Relaxed structures: Mg4ZnIn5

One point defect at a time was put into Mg4ZnIn5: In vacancy (next to 4 In, 7 Mg and 1 Zn); Mg interstitial. The perfect cell has 30 atoms. Its lattice was held, and the atoms relaxed.

Mg4ZnIn5 (P-1), relaxed in PBEsol:
{"group": "P-1", "cell": {"a": 5.384, "b": 6.287, "c": 7.147, "alpha": 75.42, "beta": 74.91, "gamma": 73.95}, "sites": [["In", "1c", 0, 0.5, 0], ["In", "2i", 0.2009, 0.8101, 0.6078], ["In", "2i", 0.3831, 0.616, 0.205], ["Mg", "2i", 0.202, 0.2978, 0.6047], ["Mg", "2i", 0.3986, 0.1061, 0.1902], ["Zn", "1a", 0, 0, 0]]}

A neutral In vacancy (next to 4 In, 7 Mg and 1 Zn) in Mg4ZnIn5 (P-1), 30-atom cell, relaxed in r2SCAN:
29
Lattice="0.1781 -4.7908 6.7474 7.121 6.121 0.0365 -1.8105 7.2976 6.8847" pbc="T T T"
In 3.485 4.064 1.5
In -0.143 1.587 2.747
Mg 6.217 4.769 2.711
In 1.869 -0.372 4.122
Mg 2.761 2.602 4.105
Mg 4.344 8.514 4.241
In 0.137 3.326 5.422
In 5.498 3.362 5.357
Mg 4.578 0.402 5.495
Mg 1.006 6.49 5.536
Mg 6.172 6.402 5.563
In 2.943 4.507 6.632
In 1.009 -1.73 6.81
Zn 1.854 1.295 6.777
Zn 7.251 1.38 6.766
Zn 3.629 7.38 6.885
In 4.497 10.42 6.903
Mg -0.793 2.143 8.094
Mg 4.523 2.182 8.07
Mg 0.822 8.189 8.201
In 0.052 5.235 8.259
In 5.45 5.299 8.345
In 1.933 2.925 9.411
Mg 1.071 0.003 9.499
In 3.574 8.937 9.507
Mg 2.739 5.994 9.563
Mg -0.736 3.817 10.945
In 5.541 6.972 11.007
In 1.968 4.635 12.328

A neutral In vacancy (next to 4 In, 7 Mg and 1 Zn) in Mg4ZnIn5 (P-1), 30-atom cell, relaxed in PBEsol:
29
Lattice="0.1858 -4.7791 6.7167 7.0752 6.0965 0.0389 -1.8148 7.2897 6.8586" pbc="T T T"
In 3.47 4.05 1.488
In -0.126 1.601 2.732
Mg 6.182 4.762 2.707
In 1.857 -0.363 4.109
Mg 2.747 2.609 4.09
Mg 4.29 8.465 4.225
In 5.473 3.349 5.343
In 0.118 3.315 5.408
Mg 4.556 0.406 5.471
Mg 6.104 6.377 5.537
Mg 1.007 6.486 5.494
In 2.906 4.488 6.604
Zn 1.845 1.288 6.745
Zn 7.236 1.361 6.737
In 1.005 -1.721 6.785
Zn 3.586 7.359 6.872
In 4.444 10.384 6.881
Mg 4.51 2.173 8.043
Mg -0.799 2.127 8.064
In 0.036 5.23 8.209
Mg 0.816 8.176 8.168
In 5.408 5.273 8.318
In 1.913 2.922 9.352
Mg 1.077 0.003 9.47
Mg 2.714 5.98 9.528
In 3.547 8.919 9.476
Mg -0.739 3.819 10.89
In 5.501 6.949 10.975
In 1.941 4.646 12.279
